Relaxed structures: Sb2SeTe2

Biaxial strain was applied to Sb2SeTe2 in the (0001) plane. Positive strain is tensile. The atoms and the rest of the lattice relaxed, so that the only stress is the imposed one.

Sb2SeTe2 (R3m), -1.6% biaxial strain in the (0001) plane, relaxed in PBE+D3(BJ) (VASP):
{"group": "R3m", "cell": {"a": 4.126, "c": 29.604}, "sites": [["Sb", "3a", 0, 0, 0.4006], ["Sb", "3a", 0, 0, 0.5966], ["Se", "3a", 0, 0, 0.212], ["Te", "3a", 0, 0, 0.7938], ["Te", "3a", 0, 0, 0.9971]]}

Sb2SeTe2 (R3m), -0.8% biaxial strain in the (0001) plane, relaxed in PBE+D3(BJ) (VASP):
{"group": "R3m", "cell": {"a": 4.16, "c": 29.365}, "sites": [["Sb", "3a", 0, 0, 0.4006], ["Sb", "3a", 0, 0, 0.5965], ["Se", "3a", 0, 0, 0.2119], ["Te", "3a", 0, 0, 0.7938], ["Te", "3a", 0, 0, 0.9971]]}

Sb2SeTe2 (R3m), +0.8% biaxial strain in the (0001) plane, relaxed in PBE+D3(BJ) (VASP):
{"group": "R3m", "cell": {"a": 4.227, "c": 28.832}, "sites": [["Sb", "3a", 0, 0, 0.401], ["Sb", "3a", 0, 0, 0.5961], ["Se", "3a", 0, 0, 0.2117], ["Te", "3a", 0, 0, 0.7943], ["Te", "3a", 0, 0, 0.9969]]}

Sb2SeTe2 (R3m), +1.6% biaxial strain in the (0001) plane, relaxed in PBE+D3(BJ) (VASP):
{"group": "R3m", "cell": {"a": 4.26, "c": 28.585}, "sites": [["Sb", "3a", 0, 0, 0.4011], ["Sb", "3a", 0, 0, 0.596], ["Se", "3a", 0, 0, 0.2116], ["Te", "3a", 0, 0, 0.7944], ["Te", "3a", 0, 0, 0.9969]]}

Sb2SeTe2 (R3m), +1.6% biaxial strain in the (0001) plane, other dimensions held, relaxed in PBE+D3(BJ) (VASP):
{"group": "R3m", "cell": {"a": 4.26, "c": 29.093}, "sites": [["Sb", "3a", 0, 0, 0.4004], ["Sb", "3a", 0, 0, 0.5966], ["Se", "3a", 0, 0, 0.2129], ["Te", "3a", 0, 0, 0.793], ["Te", "3a", 0, 0, 0.9971]]}
